Relaxed structures: BaZrO3

The amount of Nb in strained BaZrO3 was varied, by putting it in place of one Zr atom in cells of 30 and 20 atoms. In each cell the atoms and the lattice normal to the strained plane relaxed.

Nb substituting for Zr in BaZrO3 (Cmmm), under +1.2% of biaxial strain in the (110) plane, 16.7% Nb, spin-polarized, relaxed in PBE (Quantum ESPRESSO):
{"group": "C2/m", "cell": {"a": 12.111, "b": 8.564, "c": 9.342, "beta": 108.9}, "sites": [["Ba", "4e", 0.25, 0.25, 0], ["Ba", "8j", 0.0831, 0.2489, 0.3322], ["Nb", "2a", 0, 0, 0], ["O", "2c", 0, 0, 0.5], ["O", "2d", 0, 0.5, 0.5], ["O", "4g", 0, 0.2439, 0], ["O", "4i", 0.0803, 0, 0.838], ["O", "4i", 0.0845, 0.5, 0.8345], ["O", "4i", 0.1615, 0, 0.1617], ["O", "4i", 0.1668, 0.5, 0.1661], ["O", "4i", 0.2481, 0, 0.4989], ["O", "8j", 0.1672, 0.2501, 0.6688], ["Zr", "2b", 0, 0.5, 0], ["Zr", "4i", 0.1667, 0.5, 0.6669], ["Zr", "4i", 0.1668, 0, 0.6669]]}

Nb substituting for Zr in BaZrO3 (Cmmm), under +1.2% of biaxial strain in the (110) plane, 25% Nb, relaxed in PBE (Quantum ESPRESSO):
{"group": "Fmmm", "cell": {"a": 8.564, "b": 11.733, "c": 12.111}, "sites": [["Ba", "8d", 0.25, 0, 0.25], ["Ba", "8e", 0.25, 0.25, 0], ["Nb", "4a", 0, 0, 0], ["O", "8f", 0.25, 0.25, 0.25], ["O", "8g", 0.2434, 0, 0], ["O", "16m", 0, 0.1219, 0.1218], ["O", "16m", 0, 0.125, 0.375], ["Zr", "4b", 0, 0, 0.5], ["Zr", "8c", 0, 0.25, 0.25]]}
